BaSrY2F10 (C2/m)

This crystal was built from SrScF5 (Immm) by replacing Sc by Y, then replacing 50% of the Sr by Ba in an ordered pattern.

Method
We optimised the atoms and lattice with plane-wave HSE06 in VASP, keeping the symmetry. We then ran MS1 (VASP) on the result. For comparison we relaxed it with r2SCAN (VASP) and the machine-learned potential PET-MAD-S 1.6.

Computing times, on virtual CPUs of a shared AMD EPYC server
Method | k-points | One run
HSE06 (VASP) | 3×3×2 | 18 min on 16 CPUs
r2SCAN (VASP) | 4×4×3 | 4.2 min on 12 CPUs
MS1 (VASP) | 4×4×3 | 10 min on 4 CPUs
r2SCAN50 (VASP) | 2×2×2 | 7.4 min on 12 CPUs
PET-MAD-S 1.6 | n/a | under 1 s on 1 CPU
One run is the wall time to compute the 14-atom cell from scratch, at fixed geometry with those k-points, plus any analysis of its bands, orbitals and charges, which differs between methods. Semilocal runs correct the energies, forces and stresses of HSE06 (VASP) for a coarse k-mesh, and a single run's time leaves them out.

MS1 is a meta-GGA “made simple”, with one fitted parameter. MS1 typically makes a semiconductor's gap 0.6 eV too narrow. The HSE06 k-mesh is coarse, which can put its gap about 0.05 eV off.

Structure
Monoclinic, C2/m (No. 12), with a = 8.508 Å, b = 9.158 Å, c = 8.509 Å, β = 119.4°
F 4i (0.219, 0, 0.781), 4i (0.376, 0, 0.172), 4i (0.172, 0, 0.376), 4g (0, 0.269, 0), 4h (0, 0.235, 1/2)
Y 2b (0, 1/2, 0), 2c (0, 0, 1/2)
Ba 2a (0, 0, 0)
Sr 2d (0, 1/2, 1/2)

Ba has 8 F at 2.46 to 3.22 Å; Sr has 6 F at 2.43 to 2.45 Å; Y has 6 F at 2.12 to 2.19 Å.

Properties
Property | Method and value
Band gap (eV) | HSE06 gives 8.42, r2SCAN gives 7.08, MS1 gives 7.00
Formation energy (eV/atom) | HSE06 gives −4.182, r2SCAN gives −4.275, PET-MAD-S 1.6 gives −4.274
Volume per atom (Å³) | HSE06 gives 20.63, r2SCAN gives 20.49, PET-MAD-S 1.6 gives 20.53
Harmonic-mean electron mass (m_e) | r2SCAN gives 0.641

In HSE06 the gap is nearly direct in this ordered cell. r2SCAN50 typically makes a semiconductor's gap 2.2 eV too wide. The hybrid r2SCAN50 in the program VASP disagrees on the band gap, giving 11.96 eV.

Stability
At 0 K, PET-MAD-S 1.6 finds it unstable against strain. Its HSE06 energy of mixing from SrYF5 and BaYF5 in the Immm structure is −7 meV/atom.